Relaxed structures: V4InC2Sb

Films of V4InC2Sb with (11-20) faces were cut to different thicknesses. Each has the bulk's composition, and bare surfaces. Indices refer to the conventional cell of the ordered crystal (P-6m2). The in-plane lattice was held at the bulk's, and all atoms relaxed.

The (11-20) surface of V4InC2Sb (P-6m2), 4.6 Å film, relaxed in r2SCAN:
24
Lattice="12.7961 0 0 0 5.4022 0 0 0 16.0729" pbc="T T F"
Sb 6.398 1.296 6.065
In 0 2.4 6.446
C 3.337 4.554 6.58
C 9.459 4.554 6.58
V 4.322 2.925 6.755
V 8.474 2.925 6.755
V 2.181 0.644 6.894
V 10.615 0.644 6.894
V 4.464 0.084 8.036
V 8.332 0.084 8.036
C 3.323 1.769 8.036
C 9.473 1.769 8.036
V 2.293 3.576 8.036
V 10.503 3.576 8.036
Sb 6.398 3.745 8.036
In 0 4.937 8.036
V 2.181 0.644 9.179
V 10.615 0.644 9.179
V 4.322 2.925 9.318
V 8.474 2.925 9.318
C 3.337 4.554 9.493
C 9.459 4.554 9.493
In 0 2.4 9.627
Sb 6.398 1.296 10.008

The (11-20) surface of V4InC2Sb (P-6m2), 4.6 Å film, relaxed in PBEsol:
24
Lattice="12.8009 0 0 0 5.3307 0 0 0 16.0729" pbc="T T F"
Sb 6.4 1.141 6.085
In 0 2.396 6.475
V 4.327 2.861 6.634
V 8.474 2.861 6.634
C 3.36 4.49 6.587
C 9.441 4.49 6.587
V 2.255 0.713 6.915
V 10.545 0.713 6.915
V 4.519 0.052 8.036
V 8.282 0.052 8.036
C 3.448 1.804 8.036
C 9.353 1.804 8.036
V 2.328 3.549 8.036
V 10.473 3.549 8.036
Sb 6.4 3.551 8.036
In 0 4.949 8.036
V 2.255 0.713 9.158
V 10.545 0.713 9.158
V 4.327 2.861 9.439
V 8.474 2.861 9.439
C 3.36 4.49 9.486
C 9.441 4.49 9.486
In 0 2.396 9.598
Sb 6.4 1.141 9.988

The (11-20) surface of V4InC2Sb (P-6m2), 6.1 Å film, relaxed in r2SCAN:
32
Lattice="12.7961 0 0 0 5.4022 0 0 0 17.6094" pbc="T T F"
Sb 6.398 1.358 5.886
In 0 2.448 6.524
V 4.137 2.758 6.539
V 8.659 2.758 6.539
C 3.274 4.494 6.597
C 9.522 4.494 6.597
V 2.37 0.79 6.747
V 10.427 0.79 6.747
Sb 6.398 3.604 7.816
In 0 5.201 7.938
V 4.423 0.011 8.055
V 8.374 0.011 8.055
C 3.388 1.836 8.08
C 9.408 1.836 8.08
V 2.309 3.613 8.139
V 10.487 3.613 8.139
V 2.309 0.912 9.47
V 10.487 0.912 9.47
C 3.388 4.537 9.529
C 9.408 4.537 9.529
V 4.423 2.712 9.555
V 8.374 2.712 9.555
In 0 2.5 9.671
Sb 6.398 0.903 9.793
V 2.37 3.491 10.863
V 10.427 3.491 10.863
C 3.274 1.793 11.012
C 9.522 1.793 11.012
V 4.137 0.057 11.07
V 8.659 0.057 11.07
In 0 5.149 11.086
Sb 6.398 4.059 11.724

The (11-20) surface of V4InC2Sb (P-6m2), 6.1 Å film, relaxed in PBEsol:
32
Lattice="12.8009 0 0 0 5.3307 0 0 0 17.6094" pbc="T T F"
Sb 6.4 1.207 6.017
In 0 2.463 6.52
V 4.172 2.726 6.585
V 8.629 2.726 6.585
C 3.282 4.449 6.606
C 9.519 4.449 6.606
V 2.346 0.787 6.745
V 10.455 0.787 6.745
Sb 6.4 3.56 7.841
In 0 5.161 7.95
V 4.415 0.023 8.067
V 8.386 0.023 8.067
C 3.362 1.802 8.086
C 9.439 1.802 8.086
V 2.299 3.563 8.123
V 10.502 3.563 8.123
V 2.299 0.898 9.487
V 10.502 0.898 9.487
V 4.415 2.689 9.543
V 8.386 2.689 9.543
C 3.362 4.467 9.523
C 9.439 4.467 9.523
In 0 2.496 9.659
Sb 6.4 0.895 9.769
V 2.346 3.453 10.864
V 10.455 3.453 10.864
V 4.172 0.06 11.024
V 8.629 0.06 11.024
C 3.282 1.783 11.004
C 9.519 1.783 11.004
In 0 5.129 11.089
Sb 6.4 3.872 11.592

The (11-20) surface of V4InC2Sb (P-6m2), 7.7 Å film, relaxed in r2SCAN:
40
Lattice="12.7961 0 0 0 5.4022 0 0 0 19.1459" pbc="T T F"
Sb 6.398 1.353 5.867
In 0 2.492 6.443
V 4.096 2.746 6.537
V 8.7 2.746 6.537
C 3.231 4.466 6.551
C 9.565 4.466 6.551
V 2.344 0.758 6.733
V 10.453 0.758 6.733
Sb 6.398 3.629 7.722
V 4.37 0.024 7.984
V 8.426 0.024 7.984
In 0 5.248 7.992
C 3.333 1.83 8.102
C 9.463 1.83 8.102
V 2.317 3.621 8.138
V 10.48 3.621 8.138
V 2.361 0.921 9.573
Sb 6.398 0.89 9.573
V 10.435 0.921 9.573
In 0 2.553 9.573
V 4.402 2.723 9.573
V 8.394 2.723 9.573
C 3.399 4.542 9.573
C 9.397 4.542 9.573
C 3.333 1.83 11.043
C 9.463 1.83 11.043
V 2.317 3.621 11.007
V 10.48 3.621 11.007
V 4.37 0.024 11.162
V 8.426 0.024 11.162
In 0 5.248 11.154
Sb 6.398 3.629 11.423
V 2.344 0.758 12.413
V 10.453 0.758 12.413
V 4.096 2.746 12.609
V 8.7 2.746 12.609
C 3.231 4.466 12.595
C 9.565 4.466 12.595
In 0 2.492 12.703
Sb 6.398 1.353 13.279

The (11-20) surface of V4InC2Sb (P-6m2), 7.7 Å film, relaxed in PBEsol:
40
Lattice="12.8009 0 0 0 5.3307 0 0 0 19.1459" pbc="T T F"
Sb 6.4 1.218 5.988
In 0 2.496 6.462
V 4.132 2.721 6.581
V 8.669 2.721 6.581
C 3.24 4.426 6.574
C 9.561 4.426 6.574
V 2.32 0.763 6.754
V 10.48 0.763 6.754
Sb 6.4 3.581 7.758
V 4.375 0.026 8.014
V 8.426 0.026 8.014
In 0 5.187 7.992
C 3.329 1.796 8.109
C 9.472 1.796 8.109
V 2.31 3.57 8.137
V 10.491 3.57 8.137
V 2.342 0.901 9.573
Sb 6.4 0.883 9.573
V 10.459 0.901 9.573
In 0 2.541 9.573
V 4.387 2.686 9.573
V 8.414 2.686 9.573
C 3.383 4.481 9.573
C 9.417 4.481 9.573
C 3.329 1.796 11.037
C 9.472 1.796 11.037
V 2.31 3.57 11.009
V 10.491 3.57 11.009
V 4.375 0.026 11.132
V 8.426 0.026 11.132
In 0 5.187 11.154
Sb 6.4 3.581 11.388
V 2.32 0.763 12.392
V 10.48 0.763 12.392
V 4.132 2.721 12.565
V 8.669 2.721 12.565
C 3.24 4.426 12.572
C 9.561 4.426 12.572
In 0 2.496 12.684
Sb 6.4 1.218 13.158
